Relaxed structures: In7GaP4As4

One point defect at a time was put into In7GaP4As4: In vacancy (site 2 of 4); P interstitial. The perfect cell has 32 atoms. Its lattice was held, and the atoms relaxed.

In7GaP4As4 (Pmm2), relaxed in r2SCAN+D4:
{"group": "Pmm2", "cell": {"a": 8.384, "b": 8.397, "c": 5.922}, "sites": [["As", "2g", 0, 0.2508, 0.005], ["As", "2h", 0.5, 0.2619, 0.9843], ["Ga", "1d", 0.5, 0.5, 0.741], ["In", "1a", 0, 0, 0.7417], ["In", "1b", 0, 0.5, 0.7439], ["In", "1c", 0.5, 0, 0.7421], ["In", "4i", 0.2551, 0.2544, 0.2581], ["P", "2e", 0.2514, 0, 0.4953], ["P", "2f", 0.2622, 0.5, 0.5148]]}

A neutral In vacancy (site 2 of 4) in In7GaP4As4 (Pmm2), 32-atom cell, relaxed in r2SCAN:
31
Lattice="-8.4081 0 -5.9462 8.4081 0 -5.9462 0 -8.4252 5.9462" pbc="T T T"
P -2.107 -0.008 -8.941
In -0.083 -4.233 -7.538
As 4.221 -2.202 -6.067
As -4.183 -2.179 -6.042
As 0.047 -6.319 -5.931
As -0.01 -2.114 -5.945
In 2.282 -6.28 -4.467
In -2.137 -6.291 -4.426
In 6.258 -2.213 -4.355
In -6.266 -2.141 -4.397
In -2.129 -2.072 -4.35
In 2.145 -2.143 -4.403
P 2.121 -8.4 -2.992
P 6.173 -4.37 -3.004
P -6.224 -4.244 -2.891
P -2.199 -4.212 -2.887
P 2.199 -4.233 -2.873
In 4.297 -8.407 -1.614
Ga 4.259 -4.207 -1.582
In -0.069 -0.008 -1.6
In -4.184 -8.322 -1.475
In 0.001 -8.32 -1.476
Ga -4.199 -4.296 -1.504
In -0.016 -4.334 -1.453
As 4.168 -6.22 -0.103
As -0.018 -2.133 0.014
As -3.878 -6.189 0.071
As -0.362 -6.335 0.238
In 2.003 -6.294 1.466
P -2.084 -8.246 2.787
P 2.121 -8.406 2.957

A neutral In vacancy (site 2 of 4) in In7GaP4As4 (Pmm2), 32-atom cell, relaxed in PBEsol:
31
Lattice="-8.3781 0 -5.9164 8.3781 0 -5.9164 0 -8.393 5.9164" pbc="T T T"
P -2.099 -0.01 -8.889
In -0.09 -4.219 -7.515
As -4.165 -2.172 -6.018
As 4.211 -2.187 -6.041
As 0.051 -6.296 -5.904
As -0.011 -2.105 -5.921
In 2.289 -6.259 -4.453
In -2.13 -6.267 -4.402
In -6.243 -2.133 -4.371
In 2.138 -2.135 -4.379
In 6.238 -2.209 -4.328
In -2.12 -2.054 -4.325
P 2.107 -8.362 -2.971
P 6.156 -4.402 -3.035
P -6.199 -4.235 -2.873
P -2.185 -4.192 -2.869
P 2.184 -4.225 -2.858
In 4.293 -8.37 -1.622
Ga 4.253 -4.198 -1.59
In -0.078 -0.005 -1.609
In -4.169 -8.275 -1.456
In -0.005 -8.267 -1.452
Ga -4.176 -4.295 -1.483
In -0.017 -4.338 -1.431
As 4.145 -6.198 -0.102
As -0.02 -2.122 0.007
As -3.794 -6.168 0.119
As -0.443 -6.312 0.296
In 1.972 -6.27 1.45
P -2.074 -8.163 2.725
P 2.116 -8.369 2.943

A neutral In vacancy (site 2 of 4) in In7GaP4As4 (Pmm2), 32-atom cell, relaxed in r2SCAN+D4:
31
Lattice="-8.3839 0 -5.9217 8.3839 0 -5.9217 0 -8.3965 5.9217" pbc="T T T"
P -2.1 -0.012 -8.903
In -0.087 -4.22 -7.513
As -4.17 -2.174 -6.018
As 4.21 -2.191 -6.044
As 0.049 -6.298 -5.906
As -0.009 -2.108 -5.921
In 2.279 -6.258 -4.45
In -2.131 -6.269 -4.407
In -6.248 -2.133 -4.38
In 2.14 -2.136 -4.388
In 6.24 -2.21 -4.34
In -2.122 -2.061 -4.336
P 2.113 -8.369 -2.977
P 6.154 -4.372 -3.002
P -6.203 -4.232 -2.875
P -2.192 -4.196 -2.874
P 2.189 -4.22 -2.859
In 4.288 -8.375 -1.612
Ga 4.247 -4.194 -1.58
In -0.071 -0.007 -1.597
In -4.172 -8.29 -1.466
In -0.001 -8.288 -1.466
Ga -4.185 -4.281 -1.495
In -0.017 -4.323 -1.443
As 4.153 -6.198 -0.101
As -0.017 -2.125 0.014
As -3.853 -6.167 0.081
As -0.379 -6.315 0.253
In 1.991 -6.273 1.459
P -2.077 -8.202 2.764
P 2.117 -8.378 2.946

A neutral P interstitial in In7GaP4As4 (Pmm2), 32-atom cell, spin-polarized, relaxed in r2SCAN:
33
Lattice="-8.4081 0 -5.9462 8.4081 0 -5.9462 0 -8.4252 5.9462" pbc="T T T"
P 1.893 -0.795 -8.458
In 0.032 -4.196 -7.5
As -4.177 -2.187 -6.055
As 4.258 -2.176 -6.108
As 0.033 -6.272 -5.918
As -0.033 -2.11 -5.931
In -2.143 -6.246 -4.46
In 2.209 -5.903 -4.536
In -6.267 -2.44 -4.486
In 2.161 -2.061 -4.516
In -2.124 -2.097 -4.417
In 6.272 -2.132 -4.429
P 3.127 -8.08 -3.808
P -2.207 -8.39 -3.059
P -2.149 -4.172 -2.963
P 2.187 -0.008 -3.04
P -6.161 -4.398 -2.903
P 6.251 -4.194 -2.923
P 2.241 -4.023 -2.883
Ga -4.118 -4.16 -1.652
In 0.016 -4.139 -1.572
Ga 4.27 -4.145 -1.588
In -4.219 -8.361 -1.501
In -0.226 -8.374 -1.491
In 4.457 -8.376 -1.549
As 4.224 -6.174 -0.168
As -4.114 -6.078 -0.198
As 0.024 -6.241 -0.02
As 0.011 -2.074 0.019
In 2.179 -6.372 1.46
In -2.113 -6.25 1.5
P -1.891 -8.385 2.921
In 0.157 -8.383 4.418

A neutral P interstitial in In7GaP4As4 (Pmm2), 32-atom cell, spin-polarized, relaxed in PBEsol:
33
Lattice="-8.3781 0 -5.9164 8.3781 0 -5.9164 0 -8.393 5.9164" pbc="T T T"
P 1.998 -0.743 -8.497
In 0.017 -4.192 -7.447
As 4.233 -2.2 -6.056
As -4.174 -2.169 -6.016
As 0.031 -6.26 -5.869
As -0.014 -2.078 -5.932
In 2.2 -5.858 -4.499
In -6.255 -2.483 -4.465
In 2.141 -2.07 -4.477
In -2.146 -6.238 -4.433
In -2.109 -2.072 -4.417
In 6.247 -2.129 -4.385
P -2.179 -8.364 -3.025
P -2.131 -4.147 -2.976
P 2.175 -0.017 -3.019
P -6.158 -4.401 -2.864
P 6.223 -4.192 -2.901
P 2.216 -4.007 -2.839
Ga -4.096 -4.13 -1.682
Ga 4.251 -4.126 -1.574
In 4.399 -8.357 -1.484
In -4.203 -8.322 -1.485
In -0.152 -8.325 -1.519
In -0.007 -4.123 -1.55
As 4.189 -6.142 -0.152
As -4.114 -6.032 -0.213
As 0.002 -6.221 -0.009
As 0 -2.059 0.03
In 2.148 -6.354 1.462
In -2.14 -6.241 1.5
P -5.131 -8.021 2.017
P -1.937 -8.359 2.927
In 0.142 -8.351 4.393

A neutral P interstitial in In7GaP4As4 (Pmm2), 32-atom cell, spin-polarized, relaxed in r2SCAN+D4:
33
Lattice="-8.3839 0 -5.9217 8.3839 0 -5.9217 0 -8.3965 5.9217" pbc="T T T"
P 1.89 -0.795 -8.412
In 0.035 -4.18 -7.47
As 4.248 -2.171 -6.082
As -4.163 -2.181 -6.032
As 0.032 -6.25 -5.892
As -0.035 -2.099 -5.909
In 2.2 -5.887 -4.514
In -6.247 -2.433 -4.469
In 2.154 -2.057 -4.501
In -2.14 -6.225 -4.444
In -2.12 -2.088 -4.398
In 6.254 -2.125 -4.408
P 3.118 -8.064 -3.801
P -2.204 -8.361 -3.048
P -2.142 -4.158 -2.951
P 2.183 -0.011 -3.028
P -6.142 -4.386 -2.89
P 6.235 -4.181 -2.909
P 2.236 -4.011 -2.869
Ga -4.106 -4.143 -1.648
In 0.016 -4.121 -1.566
Ga 4.26 -4.132 -1.584
In -4.207 -8.331 -1.49
In -0.228 -8.338 -1.488
In 4.445 -8.349 -1.542
As 4.209 -6.152 -0.17
As -4.104 -6.054 -0.196
As 0.023 -6.216 -0.019
As 0.011 -2.063 0.022
In 2.172 -6.353 1.453
In -2.109 -6.23 1.494
P -1.884 -8.355 2.909
In 0.16 -8.352 4.4
